Relaxed structures: Hf2Ni4ZnIn

The outermost plane of Ni on both faces of a (10-10) film of Hf2Ni4ZnIn was replaced by Co, Pd or Pt. The film has 16 atoms in its cell. They relaxed, at the in-plane lattice that an earlier step gave it.

A (10-10) film of Hf2Ni4ZnIn, about 7 Å thick, relaxed in PBEsol:
16
Lattice="4.1508 0 0 0 7.8682 0 0 0 18.9911" pbc="T T F"
Ni 0 4.947 6.585
Ni 0 7.236 6.725
Hf 0 1.917 6.906
In 2.075 3.966 7.442
Zn 2.075 7.86 7.643
Ni 0 0.653 8.962
Ni 0 3.256 8.974
Hf 0 5.913 8.96
Hf 2.075 1.955 10.031
Ni 2.075 4.612 10.017
Ni 2.075 7.215 10.029
Zn 0 0.009 11.348
In 0 3.902 11.549
Hf 2.075 5.951 12.085
Ni 2.075 0.632 12.266
Ni 2.075 2.921 12.406

A (10-10) film of Hf2Ni4ZnIn, about 7 Å thick, with Co for the outermost Ni, relaxed in PBEsol:
16
Lattice="4.1508 0 0 0 7.8682 0 0 0 18.8205" pbc="T T F"
Co 0 5.012 6.537
Co 0 7.265 6.655
Hf 0 1.874 6.774
In 2.075 4.001 7.363
Zn 2.075 7.83 7.551
Hf 0 5.916 8.836
Ni 0 0.672 8.874
Ni 0 3.241 8.86
Ni 2.075 7.196 9.947
Hf 2.075 1.952 9.985
Ni 2.075 4.627 9.96
Zn 0 0.038 11.269
In 0 3.867 11.457
Hf 2.075 5.994 12.046
Co 2.075 0.603 12.166
Co 2.075 2.856 12.283

A (10-10) film of Hf2Ni4ZnIn, about 7 Å thick, with Pd for the outermost Ni, relaxed in PBEsol:
16
Lattice="4.1508 0 0 0 7.8682 0 0 0 18.8205" pbc="T T F"
Pd 0 4.113 5.53
Pd 0 6.535 6.73
Hf 0 1.919 6.842
In 2.075 4.335 7.203
Zn 2.075 7.732 7.541
Ni 0 0.547 8.823
Ni 0 3.301 8.889
Hf 0 5.888 9.234
Hf 2.075 1.98 9.586
Ni 2.075 4.567 9.932
Ni 2.075 7.321 9.997
Zn 0 0.136 11.279
In 0 3.533 11.617
Hf 2.075 5.949 11.979
Pd 2.075 1.333 12.09
Pd 2.075 3.755 13.29

A (10-10) film of Hf2Ni4ZnIn, about 7 Å thick, with Pt for the outermost Ni, relaxed in PBEsol:
16
Lattice="4.1508 0 0 0 7.8682 0 0 0 18.8205" pbc="T T F"
Pt 0 4.054 5.627
Pt 0 6.533 6.721
Hf 0 1.769 6.765
In 2.075 4.313 7.25
Zn 2.075 7.727 7.505
Ni 0 0.569 8.863
Ni 0 3.279 8.858
Hf 0 5.902 9.241
Hf 2.075 1.966 9.58
Ni 2.075 4.589 9.963
Ni 2.075 7.3 9.957
Zn 0 0.141 11.315
In 0 3.555 11.57
Pt 2.075 1.335 12.1
Hf 2.075 6.099 12.056
Pt 2.075 3.814 13.193
